Relaxed structures: WGeSi

In WGeSi, every W atom was replaced by V, Mo or Ta. Each began in the structure of WGeSi, and the atoms and the lattice relaxed within its symmetry.

TaGeSi (P4mm), relaxed in PBEsol (Quantum ESPRESSO):
{"group": "P4mm", "cell": {"a": 3.306, "c": 16.627}, "sites": [["Ge", "1a", 0, 0, 0.1643], ["Ge", "1a", 0, 0, 0.6716], ["Ge", "1b", 0.5, 0.5, 0.4136], ["Ge", "1b", 0.5, 0.5, 0.5833], ["Si", "1a", 0, 0, 0.3302], ["Si", "1a", 0, 0, 0.8377], ["Si", "1b", 0.5, 0.5, 0.0793], ["Si", "1b", 0.5, 0.5, 0.9176], ["Ta", "1a", 0, 0, 0.4985], ["Ta", "1a", 0, 0, 0.999], ["Ta", "1b", 0.5, 0.5, 0.2491], ["Ta", "1b", 0.5, 0.5, 0.7558]]}

TaGeSi (P4mm), held on the lattice of WGeSi, relaxed in PBEsol (Quantum ESPRESSO):
{"group": "P4mm", "cell": {"a": 3.254, "c": 16.027}, "sites": [["Ge", "1a", 0, 0, 0.1644], ["Ge", "1a", 0, 0, 0.6706], ["Ge", "1b", 0.5, 0.5, 0.4136], ["Ge", "1b", 0.5, 0.5, 0.584], ["Si", "1a", 0, 0, 0.331], ["Si", "1a", 0, 0, 0.8374], ["Si", "1b", 0.5, 0.5, 0.0801], ["Si", "1b", 0.5, 0.5, 0.9174], ["Ta", "1a", 0, 0, 0.4988], ["Ta", "1a", 0, 0, 0.9992], ["Ta", "1b", 0.5, 0.5, 0.2489], ["Ta", "1b", 0.5, 0.5, 0.7548]]}
